Relaxed structures: Ba2In7Al

One point defect at a time was put into Ba2In7Al: In vacancy (site 3 of 5); Ba vacancy. The perfect cell has 30 atoms. Its lattice was held, and the atoms relaxed.

Ba2In7Al (P-4m2), relaxed in r2SCAN:
{"group": "P-4m2", "cell": {"a": 4.947, "c": 12.037}, "sites": [["Al", "1d", 0, 0, 0.5], ["Ba", "2g", 0, 0.5, 0.7458], ["In", "1a", 0, 0, 0], ["In", "1b", 0.5, 0.5, 0], ["In", "1c", 0.5, 0.5, 0.5], ["In", "2g", 0, 0.5, 0.1366], ["In", "2g", 0, 0.5, 0.3725]]}

Ba2In7Al (P-4m2), relaxed in PBEsol:
{"group": "P-4m2", "cell": {"a": 4.886, "c": 11.929}, "sites": [["Al", "1d", 0, 0, 0.5], ["Ba", "2g", 0, 0.5, 0.7457], ["In", "1a", 0, 0, 0], ["In", "1b", 0.5, 0.5, 0], ["In", "1c", 0.5, 0.5, 0.5], ["In", "2g", 0, 0.5, 0.1371], ["In", "2g", 0, 0.5, 0.372]]}

A neutral In vacancy (site 3 of 5) in Ba2In7Al (P-4m2), 30-atom cell, relaxed in r2SCAN:
{"group": "C222", "cell": {"a": 6.996, "b": 20.989, "c": 12.037}, "sites": [["Al", "2d", 0, 0, 0.5], ["Al", "4h", 0, 0.335, 0.5], ["Ba", "4k", 0.25, 0.25, 0.7422], ["Ba", "8l", 0.246, 0.0845, 0.2567], ["In", "2a", 0, 0, 0], ["In", "2b", 0, 0.5, 0], ["In", "4g", 0, 0.1657, 0], ["In", "4g", 0, 0.3352, 0], ["In", "4h", 0, 0.1624, 0.5], ["In", "4k", 0.25, 0.25, 0.1362], ["In", "4k", 0.25, 0.25, 0.376], ["In", "8l", 0.2303, 0.4238, 0.6157], ["In", "8l", 0.2485, 0.4173, 0.8575]]}

A neutral In vacancy (site 3 of 5) in Ba2In7Al (P-4m2), 30-atom cell, relaxed in PBEsol:
{"group": "C222", "cell": {"a": 6.91, "b": 20.729, "c": 11.929}, "sites": [["Al", "2d", 0, 0, 0.5], ["Al", "4h", 0, 0.3336, 0.5], ["Ba", "4k", 0.25, 0.25, 0.7399], ["Ba", "8l", 0.2422, 0.0856, 0.2527], ["In", "2a", 0, 0, 0], ["In", "2b", 0, 0.5, 0], ["In", "4g", 0, 0.1649, 0], ["In", "4g", 0, 0.3359, 0], ["In", "4h", 0, 0.1568, 0.5], ["In", "4k", 0.25, 0.25, 0.1372], ["In", "4k", 0.25, 0.25, 0.3782], ["In", "8l", 0.2023, 0.4327, 0.6091], ["In", "8l", 0.2484, 0.4174, 0.8527]]}

A neutral Ba vacancy in Ba2In7Al (P-4m2), 30-atom cell, relaxed in r2SCAN:
29
Lattice="4.9471 4.9471 0 -9.8942 4.9471 0 0 0 12.0375" pbc="T T T"
In -2.529 2.532 0.017
In -9.833 4.939 0.02
In -4.882 4.908 0.022
In -2.553 7.456 0.021
In 2.376 2.56 0.069
In 0.089 4.899 0.064
In -7.375 5.027 1.657
In -2.362 4.965 1.682
In 2.612 5.078 1.699
Ba -5 7.428 3.056
Ba -0.015 7.405 3.06
In 2.181 4.771 4.478
In -7.668 4.887 4.489
In -2.663 4.855 4.519
In -2.302 2.348 5.93
Al -5.115 5.024 6.03
Al -0.168 5.005 6.031
Al 4.766 5.037 5.992
In -7.317 7.32 6.031
In -2.339 7.36 6.028
In -4.776 2.563 7.543
In 0.116 2.573 7.567
In -4.825 7.537 7.559
Ba -7.42 4.96 9.013
Ba -2.473 4.963 8.99
Ba 2.48 4.966 8.987
In -0.079 2.446 10.401
In -5.055 7.389 10.414
In -0.08 7.363 10.403

A neutral Ba vacancy in Ba2In7Al (P-4m2), 30-atom cell, relaxed in PBEsol:
29
Lattice="4.8859 4.8859 0 -9.7719 4.8859 0 0 0 11.9287" pbc="T T T"
In -2.508 2.452 0.012
In -9.709 4.91 0.023
In -4.788 4.882 0.026
In 0.083 4.889 0.041
In -2.51 7.29 0.031
In 2.353 2.475 0.06
In -7.254 4.891 1.628
In -2.299 4.819 1.706
In 2.564 4.944 1.681
Ba -4.937 7.347 3.027
Ba -0.014 7.326 3.051
In 2.161 4.825 4.445
In -7.621 4.963 4.418
In -2.666 4.925 4.502
In -2.265 2.42 5.867
Al -5.091 4.894 5.979
Al -0.174 4.869 5.981
Al 4.695 4.888 5.961
In -7.211 7.325 5.983
In -2.31 7.405 5.963
In -4.708 2.428 7.471
In 0.121 2.429 7.507
In -4.748 7.332 7.506
Ba -7.329 4.891 8.939
Ba -2.434 4.887 8.875
Ba 2.448 4.889 8.899
In -0.084 2.462 10.304
In -4.988 7.343 10.317
In -0.089 7.33 10.289
